Relaxed structures: K3Bi

In K3Bi at 2 GPa, every K atom was replaced by Li, Na or Rb. Each began in the structure of K3Bi, and the atoms and the lattice relaxed at 2 GPa within its symmetry.

K3Bi (Fm-3m), at 2 GPa, relaxed in PBEsol (VASP):
{"group": "Fm-3m", "cell": {"a": 8.214}, "sites": [["Bi", "4a", 0, 0, 0], ["K", "4b", 0, 0, 0.5], ["K", "8c", 0.25, 0.25, 0.25]]}

K3Bi (Fm-3m), at 2 GPa, relaxed in r2SCAN (GPAW):
{"group": "Fm-3m", "cell": {"a": 8.25}, "sites": [["Bi", "4a", 0, 0, 0], ["K", "4b", 0, 0, 0.5], ["K", "8c", 0.25, 0.25, 0.25]]}

K3Bi (Fm-3m), at 2 GPa, relaxed in LDA (SIESTA):
{"group": "Fm-3m", "cell": {"a": 8.057}, "sites": [["Bi", "4a", 0, 0, 0], ["K", "4b", 0, 0, 0.5], ["K", "8c", 0.25, 0.25, 0.25]]}

Li3Bi (Fm-3m), at 2 GPa, relaxed in PBEsol (VASP):
{"group": "Fm-3m", "cell": {"a": 6.515}, "sites": [["Bi", "4a", 0, 0, 0], ["Li", "4b", 0, 0, 0.5], ["Li", "8c", 0.25, 0.25, 0.25]]}

Li3Bi (Fm-3m), at 2 GPa, relaxed in PBE (ABINIT):
{"group": "Fm-3m", "cell": {"a": 6.59}, "sites": [["Bi", "4a", 0, 0, 0], ["Li", "4b", 0, 0, 0.5], ["Li", "8c", 0.25, 0.25, 0.25]]}

Li3Bi (Fm-3m), at 2 GPa, relaxed in r2SCAN (GPAW):
{"group": "Fm-3m", "cell": {"a": 6.588}, "sites": [["Bi", "4a", 0, 0, 0], ["Li", "4b", 0, 0, 0.5], ["Li", "8c", 0.25, 0.25, 0.25]]}

Li3Bi (Fm-3m), at 2 GPa, relaxed in LDA (SIESTA):
{"group": "Fm-3m", "cell": {"a": 6.455}, "sites": [["Bi", "4a", 0, 0, 0], ["Li", "4b", 0, 0, 0.5], ["Li", "8c", 0.25, 0.25, 0.25]]}

Na3Bi (Fm-3m), at 2 GPa, relaxed in PBEsol (VASP):
{"group": "Fm-3m", "cell": {"a": 7.394}, "sites": [["Bi", "4a", 0, 0, 0], ["Na", "4b", 0, 0, 0.5], ["Na", "8c", 0.25, 0.25, 0.25]]}

Na3Bi (Fm-3m), at 2 GPa, relaxed in PBE (ABINIT):
{"group": "Fm-3m", "cell": {"a": 7.498}, "sites": [["Bi", "4a", 0, 0, 0], ["Na", "4b", 0, 0, 0.5], ["Na", "8c", 0.25, 0.25, 0.25]]}

Na3Bi (Fm-3m), at 2 GPa, relaxed in r2SCAN (GPAW):
{"group": "Fm-3m", "cell": {"a": 7.411}, "sites": [["Bi", "4a", 0, 0, 0], ["Na", "4b", 0, 0, 0.5], ["Na", "8c", 0.25, 0.25, 0.25]]}

Na3Bi (Fm-3m), at 2 GPa, relaxed in LDA (SIESTA):
{"group": "Fm-3m", "cell": {"a": 7.273}, "sites": [["Bi", "4a", 0, 0, 0], ["Na", "4b", 0, 0, 0.5], ["Na", "8c", 0.25, 0.25, 0.25]]}

Rb3Bi (Fm-3m), at 2 GPa, relaxed in LDA (SIESTA):
{"group": "Fm-3m", "cell": {"a": 8.376}, "sites": [["Bi", "4a", 0, 0, 0], ["Rb", "4b", 0, 0, 0.5], ["Rb", "8c", 0.25, 0.25, 0.25]]}
